Relaxed structures: MoNbRu2

Shear strain was applied to MoNbRu2 between [001] and [110]. The strain is the decrease of the right angle between them, in hundredths of a radian. Indices refer to the conventional cell of the ordered crystal (I4/mmm). On the tetragonal axes of the simpler crystal in which Nb and Mo aren't told apart, [001] is of the type <001> and [110] is of the type <100>. Only the atoms relaxed in the strained cells.

MoNbRu2 (I4/mmm), unstable to distortion according to a learned potential, relaxed in PBE (VASP):
{"group": "I4/mmm", "cell": {"a": 4.045, "c": 7.509}, "sites": [["Mo", "2a", 0, 0, 0], ["Nb", "2b", 0, 0, 0.5], ["Ru", "4d", 0, 0.5, 0.25]]}

MoNbRu2 (I4/mmm), unstable to distortion according to a learned potential, relaxed in r2SCAN (VASP):
{"group": "I4/mmm", "cell": {"a": 4.069, "c": 7.381}, "sites": [["Mo", "2a", 0, 0, 0], ["Nb", "2b", 0, 0, 0.5], ["Ru", "4d", 0, 0.5, 0.25]]}

MoNbRu2 (I4/mmm), +1.8% shear strain between [001] and [110], relaxed in PBE (VASP):
{"group": "C2/m", "cell": {"a": 5.72, "b": 5.72, "c": 4.679, "beta": 126.65}, "sites": [["Mo", "2a", 0, 0, 0], ["Nb", "2b", 0, 0.5, 0], ["Ru", "4h", 0, 0.2498, 0.5]]}

MoNbRu2 (I4/mmm), +1.8% shear strain between [001] and [110], relaxed in r2SCAN (VASP):
{"group": "C2/m", "cell": {"a": 5.754, "b": 5.754, "c": 4.638, "beta": 127.3}, "sites": [["Mo", "2a", 0, 0, 0], ["Nb", "2b", 0, 0.5, 0], ["Ru", "4h", 0, 0.2497, 0.5]]}

MoNbRu2 (I4/mmm), +3.6% shear strain between [001] and [110], relaxed in PBE (VASP):
{"group": "C2/m", "cell": {"a": 5.721, "b": 5.72, "c": 4.638, "beta": 125.99}, "sites": [["Mo", "2a", 0, 0, 0], ["Nb", "2b", 0, 0.5, 0], ["Ru", "4h", 0, 0.2496, 0.5]]}

MoNbRu2 (I4/mmm), +3.6% shear strain between [001] and [110], relaxed in r2SCAN (VASP):
{"group": "C2/m", "cell": {"a": 5.755, "b": 5.754, "c": 4.597, "beta": 126.65}, "sites": [["Mo", "2a", 0, 0, 0], ["Nb", "2b", 0, 0.5, 0], ["Ru", "4h", 0, 0.2494, 0.5]]}

MoNbRu2 (I4/mmm), +5.4% shear strain between [001] and [110], relaxed in PBE (VASP):
{"group": "C2/m", "cell": {"a": 5.722, "b": 5.72, "c": 4.597, "beta": 125.33}, "sites": [["Mo", "2a", 0, 0, 0], ["Nb", "2b", 0, 0.5, 0], ["Ru", "4h", 0, 0.2494, 0.5]]}

MoNbRu2 (I4/mmm), +5.4% shear strain between [001] and [110], relaxed in r2SCAN (VASP):
{"group": "C2/m", "cell": {"a": 5.756, "b": 5.754, "c": 4.557, "beta": 126.01}, "sites": [["Mo", "2a", 0, 0, 0], ["Nb", "2b", 0, 0.5, 0], ["Ru", "4h", 0, 0.2491, 0.5]]}
